Monoclinic Be2Sn2P3Bi from first principles

This crystal was derived from Be2Sn2P3As (C2) by replacing As by Bi.

Method
Our DFT code relaxed the cell in r2SCAN, with our DFT code's soft PAW datasets, plane waves to 500 eV, Gaussian smearing of 0.1 eV. A copy was also relaxed with the hybrid HSE06 (VASP) and PBEsol (our DFT code).

Computing times, on virtual CPUs of a shared AMD EPYC server
Method | k-points | One run
r2SCAN (our DFT code) | 8×8×8 | 2.3 min on 1 CPU
PBEsol (our DFT code) | 8×8×8 | 1.9 min on 1 CPU
HSE06 (VASP) | 3×3×3 | not given
One run is the wall time to compute the 8-atom cell from scratch, at fixed geometry with those k-points, plus any analysis of its bands, orbitals and charges, which differs between methods. Semilocal runs correct the energies, forces and stresses of HSE06 (VASP) for a coarse k-mesh, and a single run's time leaves them out.

Spin-orbit coupling is left out of the properties listed below, though the crystal holds Bi. The formation energy's elemental references include orthorhombic P. The HSE06 k-mesh is coarse, which can put its gap about 0.05 eV off. The density of states is a broadened average over interpolated bands, and can be 20% or more from the value at the Fermi level itself.

Structure
data_Be2Sn2P3Bi
_symmetry_space_group_name_H-M 'C2'
_symmetry_Int_Tables_number 5
_cell_length_a 12.512
_cell_length_b 5.618
_cell_length_c 5.618
_cell_angle_alpha 90
_cell_angle_beta 115.96
_cell_angle_gamma 90
loop_
_atom_site_label
_atom_site_fract_x
_atom_site_fract_y
_atom_site_fract_z
Be1 0.3616 0.4863 0.5786
P1 0 0.8134 0.5
P2 0.2497 0.2593 0.7049
Bi1 0 0.1863 0
Sn1 0.3719 0.0294 0.1357

Stability
At 0 K, PBEsol finds no imaginary vibration at the zone centre.

Properties
Property | r2SCAN | HSE06 | PBEsol
Band gap (eV) | 0.34 | 0.70 | 0.00
Formation energy (eV/atom) | −0.131 | −0.123 | −0.082
Volume per atom (Å³) | 22.19 | 21.91 | 21.76
Bulk modulus (GPa) | 68 | n/a | 68
Density of states at E_F (states/eV per atom) | n/a | n/a | 0.02

In r2SCAN the valence edge is mainly Bi p and P p; the conduction edge is mainly P p and Sn p. VdW-DF2 in the program VASP disagrees on the volume per atom, giving 24.12 Å³. r2SCAN+SOC in our DFT code has no result, as its electronic state failed the program's own checks.